Relaxed structures: K3GeSe3

One point defect at a time was put into K3GeSe3: Ge vacancy; Se vacancy (7-fold site); F interstitial. The perfect cell has 28 atoms. Its lattice was held, and the atoms relaxed.

K3GeSe3 (C2/m), relaxed in SG4 (VASP):
{"group": "C2/m", "cell": {"a": 9.03, "b": 12.863, "c": 8.402, "beta": 116.51}, "sites": [["Ge", "4i", 0.1163, 0.5, 0.1515], ["K", "4e", 0.25, 0.25, 0], ["K", "4h", 0, 0.1607, 0.5], ["K", "4i", 0.2085, 0.5, 0.6809], ["Se", "4i", 0.1299, 0, 0.8691], ["Se", "8j", 0.0985, 0.3496, 0.3036]]}

K3GeSe3 (C2/m), relaxed in HSE06 (our DFT code):
{"group": "C2/m", "cell": {"a": 9.132, "b": 13.008, "c": 8.522, "beta": 116.89}, "sites": [["Ge", "4i", 0.1152, 0.5, 0.151], ["K", "4e", 0.25, 0.25, 0], ["K", "4h", 0, 0.1635, 0.5], ["K", "4i", 0.2112, 0.5, 0.6824], ["Se", "4i", 0.1328, 0, 0.8658], ["Se", "8j", 0.0977, 0.3517, 0.3011]]}

A neutral Ge vacancy in K3GeSe3 (C2/m), 28-atom cell, relaxed in r2SCAN (our DFT code):
27
Lattice="-9.0882 0 0.007 0.7437 -6.4516 7.5664 0.7437 6.4516 7.5664" pbc="T T T"
Se -1.722 0 1.001
Ge -4.08 0 1.118
K -7.711 0 2.223
K -1.911 -2.074 3.773
K -1.911 2.074 3.773
K -5.269 0 4.976
Se -3.493 -4.489 5.334
Se -8.261 -1.213 5.314
Se -8.261 1.213 5.314
Se -3.493 4.489 5.334
Se -2.798 0 7.051
K -6.063 -3.018 7.491
K -6.063 3.018 7.491
K -1.609 -3.048 7.681
K -1.609 3.048 7.681
Se -4.859 0 8.388
Ge -7.958 0 8.537
Se -4.086 -4.506 9.787
Se -4.086 4.506 9.787
Se 0.597 -1.933 9.943
Se 0.597 1.933 9.943
K -2.18 0 10.24
K -5.585 -2.136 11.305
K -5.585 2.136 11.305
K 0.134 0 12.778
Se -5.888 0 14.003
Ge -3.516 0 13.971

A neutral Ge vacancy in K3GeSe3 (C2/m), 28-atom cell, relaxed in PBEsol (our DFT code):
27
Lattice="-8.9946 0 -0.0138 0.7533 -6.4041 7.4953 0.7533 6.4041 7.4953" pbc="T T T"
Se -1.67 0 0.969
Ge -4.029 0 1.112
K -7.62 0 2.255
K -1.865 -2.049 3.741
K -1.865 2.049 3.741
K -5.196 0 4.927
Se -3.458 -4.445 5.247
Se -3.458 4.445 5.247
Se -8.181 -1.208 5.38
Se -8.181 1.208 5.38
Se -2.691 0 6.928
K -5.974 -3.043 7.413
K -5.974 3.043 7.413
K -1.587 -3.028 7.601
K -1.587 3.028 7.601
Se -4.833 0 8.186
Ge -7.754 0 8.376
Se -4.025 -4.46 9.723
Se -4.025 4.46 9.723
Se 0.604 -1.931 9.806
Se 0.604 1.931 9.806
K -2.133 0 10.078
K -5.519 -2.066 11.162
K -5.519 2.066 11.162
K 0.137 0 12.616
Ge -3.463 0 13.828
Se -5.839 0 13.899

A neutral Se vacancy (7-fold site) in K3GeSe3 (C2/m), 28-atom cell, relaxed in r2SCAN (our DFT code):
27
Lattice="-9.0882 0 0.007 0.7437 -6.4516 7.5664 0.7437 6.4516 7.5664" pbc="T T T"
Se -1.679 0 1.027
Ge -4.055 0 1.18
Se -4.787 -1.928 2.323
Se -4.787 1.928 2.323
K -7.695 0 2.441
K -1.845 -2.209 3.674
K -1.845 2.209 3.674
K -5.493 0 5.201
Se -3.51 -4.515 5.314
Se -8.165 -1.943 5.316
Se -8.165 1.943 5.316
Se -3.51 4.515 5.314
Ge -0.084 0 6.418
K -1.366 -3.294 7.522
K -1.366 3.294 7.522
K -6.102 -3.21 7.602
K -6.102 3.21 7.602
Ge -7.844 0 8.566
Se -5.399 0 8.589
Se 0.523 -1.909 9.824
Se 0.523 1.909 9.824
K -2.34 0 10.058
K -5.711 -2.123 11.377
K -5.711 2.123 11.377
K 0.141 0 12.689
Ge -3.509 0 14.023
Se -5.878 0 14.151

A neutral Se vacancy (7-fold site) in K3GeSe3 (C2/m), 28-atom cell, relaxed in PBEsol (our DFT code):
27
Lattice="-8.9946 0 -0.0138 0.7533 -6.4041 7.4953 0.7533 6.4041 7.4953" pbc="T T T"
Se -1.626 0 0.988
Ge -4.004 0 1.167
Se -4.732 -1.928 2.314
Se -4.732 1.928 2.314
K -7.594 0 2.412
K -1.813 -2.177 3.626
K -1.813 2.177 3.626
K -5.427 0 5.147
Se -3.467 -4.465 5.237
Se -8.064 -1.941 5.234
Se -8.064 1.941 5.234
Se -3.467 4.465 5.237
Ge -0.08 0 6.349
K -1.33 -3.28 7.442
K -1.33 3.28 7.442
K -6.021 -3.188 7.521
K -6.021 3.188 7.521
Ge -7.738 0 8.461
Se -5.297 0 8.488
Se 0.532 -1.908 9.744
Se 0.532 1.908 9.744
K -2.289 0 9.956
K -5.633 -2.085 11.257
K -5.633 2.085 11.257
K 0.15 0 12.553
Ge -3.452 0 13.877
Se -5.823 0 14.028

A neutral Se vacancy (7-fold site) in K3GeSe3 (C2/m), 28-atom cell, relaxed in SG4 (VASP):
27
Lattice="-9.0303 0 -0.0122 0.7548 -6.4313 7.5193 0.7548 6.4313 7.5193" pbc="T T T"
Se -1.646 0 0.991
Ge -4.022 0 1.168
Se -4.749 -1.928 2.315
Se -4.749 1.928 2.315
K -7.615 0 2.418
K -1.82 -2.181 3.633
K -1.82 2.181 3.633
K -5.463 0 5.171
Se -3.481 -4.494 5.261
Se -8.101 -1.941 5.259
Se -8.101 1.941 5.259
Se -3.481 4.494 5.261
Ge -0.076 0 6.379
K -1.341 -3.292 7.467
K -6.05 -3.202 7.547
K -6.05 3.202 7.547
K -1.341 3.292 7.467
Ge -7.766 0 8.485
Se -5.33 0 8.517
Se 0.537 -1.907 9.767
Se 0.537 1.907 9.767
K -2.287 0 9.987
K -5.657 -2.086 11.296
K -5.657 2.086 11.296
K 0.141 0 12.596
Ge -3.463 0 13.925
Se -5.832 0 14.074

A neutral Se vacancy (7-fold site) in K3GeSe3 (C2/m), 28-atom cell, relaxed in HSE06 (our DFT code):
27
Lattice="-9.1324 0 0.0247 0.7325 -6.5041 7.5992 0.7325 6.5041 7.5992" pbc="T T T"
Se -1.708 0 1.039
Ge -4.081 0 1.197
Se -4.81 -1.924 2.343
Se -4.81 1.924 2.343
K -7.737 0 2.462
K -1.857 -2.246 3.681
K -1.857 2.246 3.681
K -5.551 0 5.244
Se -3.541 -4.57 5.358
Se -8.223 -1.943 5.363
Se -8.223 1.943 5.363
Se -3.541 4.57 5.358
Ge -0.096 0 6.45
K -1.358 -3.338 7.546
K -1.358 3.338 7.546
K -6.137 -3.234 7.648
K -6.137 3.234 7.648
Ge -7.902 0 8.618
Se -5.47 0 8.638
Se 0.506 -1.905 9.859
Se 0.506 1.905 9.859
K -2.378 0 10.119
K -5.766 -2.148 11.442
K -5.766 2.148 11.442
K 0.116 0 12.743
Ge -3.549 0 14.1
Se -5.915 0 14.227

A neutral F interstitial in K3GeSe3 (C2/m), 28-atom cell, spin-polarized, relaxed in r2SCAN (our DFT code):
29
Lattice="-9.0882 0 0.007 0.7437 -6.4516 7.5664 0.7437 6.4516 7.5664" pbc="T T T"
Se -1.78 -0.271 1.236
Ge -4.121 0.061 1.251
K -7.757 0.823 2.329
Se -4.953 -1.6 2.75
K -1.841 2.059 3.795
K -1.483 -2.529 4.035
Se -7.462 -1.351 4.763
K -4.967 0.757 5.306
F -0.033 -4.146 5.475
Se -3.638 4.257 5.518
Se -8.142 2.299 5.552
Ge 0.471 0.108 6.26
Se -1.867 -0.221 6.382
K -5.879 -3.064 7.221
K -1.423 -3.544 7.401
K -1.635 3.018 7.712
K -6.327 3.355 8.094
Ge -7.754 -0.198 8.593
Se -5.407 0.071 8.619
Se 0.708 -2.268 9.545
Se -3.933 -4.249 9.681
Se 0.303 1.513 9.788
K -2.355 -0.504 9.936
K -5.69 -1.978 11.415
K -6.212 1.96 11.719
Se -2.982 1.64 12.718
K 0.005 -0.078 12.907
Ge -3.616 -0.157 14.084
Se -5.955 -0.12 14.335

A neutral F interstitial in K3GeSe3 (C2/m), 28-atom cell, spin-polarized, relaxed in PBEsol (our DFT code):
29
Lattice="-8.9946 0 -0.0138 0.7533 -6.4041 7.4953 0.7533 6.4041 7.4953" pbc="T T T"
Se -1.731 -0.29 1.205
Ge -4.075 0.054 1.24
K -7.642 0.84 2.295
Se -4.915 -1.587 2.758
K -1.811 2.01 3.756
K -1.453 -2.479 3.98
Se -7.327 -1.343 4.659
K -4.923 0.79 5.246
F -0.043 -4.112 5.393
Se -3.595 4.207 5.439
Se -8.057 2.297 5.48
Ge 0.477 0.09 6.187
Se -1.866 -0.235 6.338
K -5.741 -3.006 7.134
K -1.376 -3.526 7.336
K -1.615 2.981 7.63
K -6.267 3.343 8.023
Ge -7.644 -0.208 8.496
Se -5.298 0.085 8.513
Se 0.74 -2.281 9.473
Se -3.853 -4.193 9.589
Se 0.302 1.499 9.706
K -2.297 -0.522 9.837
K -5.607 -1.947 11.3
K -6.129 1.928 11.592
Se -2.933 1.637 12.559
K 0.005 -0.082 12.774
Ge -3.561 -0.158 13.937
Se -5.904 -0.118 14.202

A neutral F interstitial in K3GeSe3 (C2/m), 28-atom cell, spin-polarized, relaxed in HSE06 (our DFT code):
29
Lattice="-9.1324 0 0.0247 0.7325 -6.5041 7.5992 0.7325 6.5041 7.5992" pbc="T T T"
Se -1.862 -0.301 1.278
Ge -4.19 0.065 1.289
K -7.812 0.831 2.327
Se -5.065 -1.557 2.831
K -1.85 2.088 3.804
K -1.493 -2.563 4.043
Se -7.484 -1.371 4.754
K -4.989 0.777 5.365
F -0.078 -4.169 5.515
Se -8.154 2.279 5.561
Se -3.666 4.314 5.578
Ge 0.507 0.094 6.266
Se -1.83 -0.23 6.369
K -5.887 -3.062 7.279
K -1.454 -3.561 7.457
K -1.544 3.052 7.665
K -6.352 3.357 8.14
Ge -7.797 -0.203 8.621
Se -5.452 0.068 8.673
Se 0.708 -2.266 9.563
Se -3.973 -4.293 9.74
Se 0.301 1.513 9.799
K -2.372 -0.456 9.973
K -5.737 -2.003 11.478
K -6.303 1.944 11.823
Se -3.061 1.639 12.831
K -0.062 -0.04 12.994
Ge -3.687 -0.172 14.183
Se -6.026 -0.168 14.415
